Relaxed structures: NiFe

In NiFe, every Fe atom was replaced by Mn or Mo. Each began in the structure of NiFe, and the atoms and the lattice relaxed within its symmetry.

NiFe (P2/m), spin-polarized, relaxed in PBEsol (VASP):
{"group": "P2/m", "cell": {"a": 4.323, "b": 2.47, "c": 8.202, "beta": 99.75}, "sites": [["Fe", "1a", 0, 0, 0], ["Fe", "1f", 0, 0.5, 0.5], ["Fe", "2n", 0.2615, 0.5, 0.252], ["Ni", "1e", 0.5, 0.5, 0], ["Ni", "1g", 0.5, 0, 0.5], ["Ni", "2m", 0.2451, 0, 0.7511]]}

NiFe (P2/m), spin-polarized, relaxed in WC (SIESTA):
{"group": "P2/m", "cell": {"a": 4.33, "b": 2.48, "c": 8.226, "beta": 99.77}, "sites": [["Fe", "1a", 0, 0, 0], ["Fe", "1f", 0, 0.5, 0.5], ["Fe", "2n", 0.2625, 0.5, 0.2524], ["Ni", "1e", 0.5, 0.5, 0], ["Ni", "1g", 0.5, 0, 0.5], ["Ni", "2m", 0.2451, 0, 0.7518]]}

NiMo (P2/m), unstable to distortion according to a learned potential, relaxed in PBEsol (VASP):
{"group": "P2/m", "cell": {"a": 4.644, "b": 2.575, "c": 8.68, "beta": 97.79}, "sites": [["Mo", "1a", 0, 0, 0], ["Mo", "1f", 0, 0.5, 0.5], ["Mo", "2n", 0.2805, 0.5, 0.2581], ["Ni", "1e", 0.5, 0.5, 0], ["Ni", "1g", 0.5, 0, 0.5], ["Ni", "2m", 0.2441, 0, 0.7524]]}

NiMo (P2/m), unstable to distortion according to a learned potential, relaxed in WC (SIESTA):
{"group": "P2/m", "cell": {"a": 4.657, "b": 2.584, "c": 8.714, "beta": 97.79}, "sites": [["Mo", "1a", 0, 0, 0], ["Mo", "1f", 0, 0.5, 0.5], ["Mo", "2n", 0.281, 0.5, 0.258], ["Ni", "1e", 0.5, 0.5, 0], ["Ni", "1g", 0.5, 0, 0.5], ["Ni", "2m", 0.2437, 0, 0.7522]]}

NiMo (P2/m), held on the lattice of NiFe, relaxed in PBE (GPAW):
{"group": "P2/m", "cell": {"a": 4.397, "b": 2.521, "c": 8.352, "beta": 99.79}, "sites": [["Mo", "1a", 0, 0, 0], ["Mo", "1f", 0, 0.5, 0.5], ["Mo", "2n", 0.2772, 0.5, 0.2581], ["Ni", "1e", 0.5, 0.5, 0], ["Ni", "1g", 0.5, 0, 0.5], ["Ni", "2m", 0.2455, 0, 0.7549]]}

NiMo (P2/m), held on the lattice of NiFe, relaxed in PBEsol (VASP):
{"group": "P2/m", "cell": {"a": 4.323, "b": 2.47, "c": 8.201, "beta": 99.76}, "sites": [["Mo", "1a", 0, 0, 0], ["Mo", "1f", 0, 0.5, 0.5], ["Mo", "2n", 0.2778, 0.5, 0.2582], ["Ni", "1e", 0.5, 0.5, 0], ["Ni", "1g", 0.5, 0, 0.5], ["Ni", "2m", 0.2454, 0, 0.7554]]}

NiMo (P2/m), held on the lattice of NiFe, relaxed in WC (SIESTA):
{"group": "P2/m", "cell": {"a": 4.329, "b": 2.48, "c": 8.225, "beta": 99.77}, "sites": [["Mo", "1a", 0, 0, 0], ["Mo", "1f", 0, 0.5, 0.5], ["Mo", "2n", 0.278, 0.5, 0.2581], ["Ni", "1e", 0.5, 0.5, 0], ["Ni", "1g", 0.5, 0, 0.5], ["Ni", "2m", 0.2453, 0, 0.7554]]}
